Relaxed structures: MnFe2CoNi8

A uniaxial stress strained MnFe2CoNi8 along [010]. Positive strain is tensile. Indices refer to the conventional cell of the ordered crystal (Pmm2). On the tetragonal axes of the simpler crystal in which Co and Ni aren't told apart, [010] is of the type <100>. The atoms and the rest of the lattice relaxed, so that the only stress is the imposed one.

MnFe2CoNi8 (Pmm2), -2.4% uniaxial strain along [010], spin-polarized, relaxed in PBE (VASP):
{"group": "Pmm2", "cell": {"a": 3.486, "b": 3.57, "c": 10.735}, "sites": [["Co", "1b", 0, 0.5, 0.8381], ["Fe", "1a", 0, 0, 0.3328], ["Fe", "1a", 0, 0, 0.9982], ["Mn", "1a", 0, 0, 0.6671], ["Ni", "1b", 0, 0.5, 0.1671], ["Ni", "1b", 0, 0.5, 0.4966], ["Ni", "1c", 0.5, 0, 0.1662], ["Ni", "1c", 0.5, 0, 0.4971], ["Ni", "1c", 0.5, 0, 0.8365], ["Ni", "1d", 0.5, 0.5, 0.0013], ["Ni", "1d", 0.5, 0.5, 0.3318], ["Ni", "1d", 0.5, 0.5, 0.6671]]}

MnFe2CoNi8 (Pmm2), -1.2% uniaxial strain along [010], spin-polarized, relaxed in PBE (VASP):
{"group": "Pmm2", "cell": {"a": 3.529, "b": 3.554, "c": 10.681}, "sites": [["Co", "1b", 0, 0.5, 0.8382], ["Fe", "1a", 0, 0, 0.3328], ["Fe", "1a", 0, 0, 0.9981], ["Mn", "1a", 0, 0, 0.6672], ["Ni", "1b", 0, 0.5, 0.1671], ["Ni", "1b", 0, 0.5, 0.4965], ["Ni", "1c", 0.5, 0, 0.1662], ["Ni", "1c", 0.5, 0, 0.4972], ["Ni", "1c", 0.5, 0, 0.8365], ["Ni", "1d", 0.5, 0.5, 0.0013], ["Ni", "1d", 0.5, 0.5, 0.3318], ["Ni", "1d", 0.5, 0.5, 0.667]]}

MnFe2CoNi8 (Pmm2), +1.2% uniaxial strain along [010], spin-polarized, relaxed in PBE (VASP):
{"group": "Pmm2", "cell": {"a": 3.524, "b": 3.615, "c": 10.594}, "sites": [["Co", "1c", 0.5, 0, 0.1614], ["Fe", "1a", 0, 0, 0.002], ["Fe", "1a", 0, 0, 0.6673], ["Mn", "1a", 0, 0, 0.3327], ["Ni", "1b", 0, 0.5, 0.1636], ["Ni", "1b", 0, 0.5, 0.5027], ["Ni", "1b", 0, 0.5, 0.8337], ["Ni", "1c", 0.5, 0, 0.5038], ["Ni", "1c", 0.5, 0, 0.8329], ["Ni", "1d", 0.5, 0.5, 0.3331], ["Ni", "1d", 0.5, 0.5, 0.6682], ["Ni", "1d", 0.5, 0.5, 0.9986]]}

MnFe2CoNi8 (Pmm2), +2.4% uniaxial strain along [010], spin-polarized, relaxed in PBE (VASP):
{"group": "Pmm2", "cell": {"a": 3.509, "b": 3.658, "c": 10.56}, "sites": [["Co", "1c", 0.5, 0, 0.1613], ["Fe", "1a", 0, 0, 0.002], ["Fe", "1a", 0, 0, 0.6673], ["Mn", "1a", 0, 0, 0.3327], ["Ni", "1b", 0, 0.5, 0.1636], ["Ni", "1b", 0, 0.5, 0.5027], ["Ni", "1b", 0, 0.5, 0.8336], ["Ni", "1c", 0.5, 0, 0.5039], ["Ni", "1c", 0.5, 0, 0.8329], ["Ni", "1d", 0.5, 0.5, 0.3332], ["Ni", "1d", 0.5, 0.5, 0.6682], ["Ni", "1d", 0.5, 0.5, 0.9986]]}

MnFe2CoNi8 (Pmm2), +2.4% uniaxial strain along [010], other dimensions held, spin-polarized, relaxed in PBE (VASP):
{"group": "Pmm2", "cell": {"a": 3.539, "b": 3.658, "c": 10.635}, "sites": [["Co", "1c", 0.5, 0, 0.1611], ["Fe", "1a", 0, 0, 0.0021], ["Fe", "1a", 0, 0, 0.6673], ["Mn", "1a", 0, 0, 0.3327], ["Ni", "1b", 0, 0.5, 0.1634], ["Ni", "1b", 0, 0.5, 0.5029], ["Ni", "1b", 0, 0.5, 0.8337], ["Ni", "1c", 0.5, 0, 0.5041], ["Ni", "1c", 0.5, 0, 0.8329], ["Ni", "1d", 0.5, 0.5, 0.3331], ["Ni", "1d", 0.5, 0.5, 0.6683], ["Ni", "1d", 0.5, 0.5, 0.9986]]}
